Relaxed structures: HfTi3N4

Biaxial strain was applied to HfTi3N4 in the (100) plane. Positive strain is tensile. Indices refer to the conventional cell of the ordered crystal (P4/mmm). On the cubic axes of the simpler crystal in which Ti and Hf aren't told apart, (100) is of the type {110}. The atoms and the rest of the lattice relaxed, so that the only stress is the imposed one.

HfTi3N4 (P4/mmm), -1.5% biaxial strain in the (100) plane, relaxed in PBE (VASP):
{"group": "Pmmm", "cell": {"a": 3.029, "b": 3.104, "c": 8.528}, "sites": [["Hf", "1a", 0, 0, 0], ["N", "1f", 0.5, 0.5, 0], ["N", "1h", 0.5, 0.5, 0.5], ["N", "2q", 0, 0, 0.2554], ["Ti", "1c", 0, 0, 0.5], ["Ti", "2t", 0.5, 0.5, 0.2622]]}

HfTi3N4 (P4/mmm), +1.5% biaxial strain in the (100) plane, relaxed in PBE (VASP):
{"group": "Pmmm", "cell": {"a": 3.048, "b": 3.121, "c": 8.787}, "sites": [["Hf", "1a", 0, 0, 0], ["N", "1f", 0.5, 0.5, 0], ["N", "1h", 0.5, 0.5, 0.5], ["N", "2q", 0, 0, 0.2546], ["Ti", "1c", 0, 0, 0.5], ["Ti", "2t", 0.5, 0.5, 0.266]]}

HfTi3N4 (P4/mmm), +3% biaxial strain in the (100) plane, relaxed in PBE (VASP):
{"group": "Pmmm", "cell": {"a": 3.023, "b": 3.167, "c": 8.917}, "sites": [["Hf", "1a", 0, 0, 0], ["N", "1f", 0.5, 0.5, 0], ["N", "1h", 0.5, 0.5, 0.5], ["N", "2q", 0, 0, 0.2544], ["Ti", "1c", 0, 0, 0.5], ["Ti", "2t", 0.5, 0.5, 0.2681]]}

HfTi3N4 (P4/mmm), +3% biaxial strain in the (100) plane, other dimensions held, relaxed in PBE (VASP):
{"group": "Pmmm", "cell": {"a": 3.075, "b": 3.167, "c": 8.917}, "sites": [["Hf", "1a", 0, 0, 0], ["N", "1f", 0.5, 0.5, 0], ["N", "1h", 0.5, 0.5, 0.5], ["N", "2q", 0, 0, 0.2543], ["Ti", "1c", 0, 0, 0.5], ["Ti", "2t", 0.5, 0.5, 0.2686]]}
